Relaxed structures: Li5AgCl6

A uniaxial stress strained Li5AgCl6 along [1-100]. Positive strain is tensile. Indices refer to the conventional cell of the ordered crystal (P-3m1). The atoms and the rest of the lattice relaxed, so that the only stress is the imposed one.

Li5AgCl6 (P-3m1), -1.5% uniaxial strain along [1-100], relaxed in PBEsol (Quantum ESPRESSO) (doubtful):
{"group": "C2/m", "cell": {"a": 6.167, "b": 3.63, "c": 18.063, "beta": 90.08}, "sites": [["Ag", "2c", 0, 0, 0.5], ["Cl", "4i", 0.0016, 0, 0.2422], ["Cl", "4i", 0.1636, 0.5, 0.5971], ["Cl", "4i", 0.1671, 0.5, 0.0808], ["Li", "2a", 0, 0, 0], ["Li", "4i", 0.1657, 0.5, 0.8385], ["Li", "4i", 0.1692, 0.5, 0.3229]]}

Li5AgCl6 (P-3m1), -3% uniaxial strain along [1-100], relaxed in PBEsol (Quantum ESPRESSO):
{"group": "C2/m", "cell": {"a": 6.073, "b": 3.646, "c": 18.131, "beta": 90.36}, "sites": [["Ag", "2c", 0, 0, 0.5], ["Cl", "4i", 0.0057, 0, 0.242], ["Cl", "4i", 0.1573, 0.5, 0.5974], ["Cl", "4i", 0.1686, 0.5, 0.0807], ["Li", "2a", 0, 0, 0], ["Li", "4i", 0.1629, 0.5, 0.8387], ["Li", "4i", 0.1744, 0.5, 0.3226]]}

Li5AgCl6 (P-3m1), -4.5% uniaxial strain along [1-100], relaxed in PBEsol (Quantum ESPRESSO):
{"group": "C2/m", "cell": {"a": 5.979, "b": 3.664, "c": 18.203, "beta": 90.66}, "sites": [["Ag", "2c", 0, 0, 0.5], ["Cl", "4i", 0.0085, 0, 0.2419], ["Cl", "4i", 0.1528, 0.5, 0.5976], ["Cl", "4i", 0.1694, 0.5, 0.0806], ["Li", "2a", 0, 0, 0], ["Li", "4i", 0.1611, 0.5, 0.8388], ["Li", "4i", 0.1781, 0.5, 0.3225]]}

Li5AgCl6 (P-3m1), -4.5% uniaxial strain along [1-100], other dimensions held, relaxed in PBEsol (Quantum ESPRESSO):
{"group": "C2/m", "cell": {"a": 5.979, "b": 3.615, "c": 17.99, "beta": 90.0}, "sites": [["Ag", "2c", 0, 0, 0.5], ["Cl", "4i", 0.0036, 0, 0.7587], ["Cl", "4i", 0.1613, 0.5, 0.4015], ["Cl", "4i", 0.1678, 0.5, 0.9196], ["Li", "2a", 0, 0, 0], ["Li", "4i", 0.1643, 0.5, 0.1609], ["Li", "4i", 0.172, 0.5, 0.6783]]}
